Relaxed structures: Na2Mn2CS

One point defect at a time was put into Na2Mn2CS: S-on-C antisite; C-on-S antisite; Mn interstitial. The perfect cell has 24 atoms. Its lattice was held, and the atoms relaxed.

A neutral C-on-S antisite in Na2Mn2CS (P4mm), 24-atom cell, spin-polarized, relaxed in PBEsol (Quantum ESPRESSO):
{"group": "I4mm", "cell": {"a": 7.04, "c": 17.234}, "sites": [["C", "2a", 0, 0, 0.279], ["C", "8c", 0.2451, 0.2451, 0.6995], ["Mn", "8d", 0, 0.2486, 0.7456], ["Mn", "8d", 0, 0.2503, 0.2411], ["Na", "2a", 0, 0, 0.0963], ["Na", "2a", 0, 0, 0.5997], ["Na", "4b", 0, 0.5, 0.0981], ["Na", "8c", 0.2393, 0.2393, 0.4042], ["S", "2a", 0, 0, 0.8247], ["S", "4b", 0, 0.5, 0.3212]]}

A neutral Mn interstitial in Na2Mn2CS (P4mm), 24-atom cell, spin-polarized, relaxed in PBEsol (Quantum ESPRESSO) (doubtful):
{"group": "I4mm", "cell": {"a": 7.04, "c": 17.234}, "sites": [["C", "8c", 0.2417, 0.2417, 0.6913], ["Mn", "2a", 0, 0, 0.3078], ["Mn", "8d", 0, 0.2485, 0.7381], ["Mn", "8d", 0, 0.2555, 0.2327], ["Na", "2a", 0, 0, 0.0904], ["Na", "2a", 0, 0, 0.5967], ["Na", "4b", 0, 0.5, 0.0919], ["Na", "8c", 0.2373, 0.2373, 0.9023], ["S", "2a", 0, 0, 0.4382], ["S", "2a", 0, 0, 0.8156], ["S", "4b", 0, 0.5, 0.3143]]}
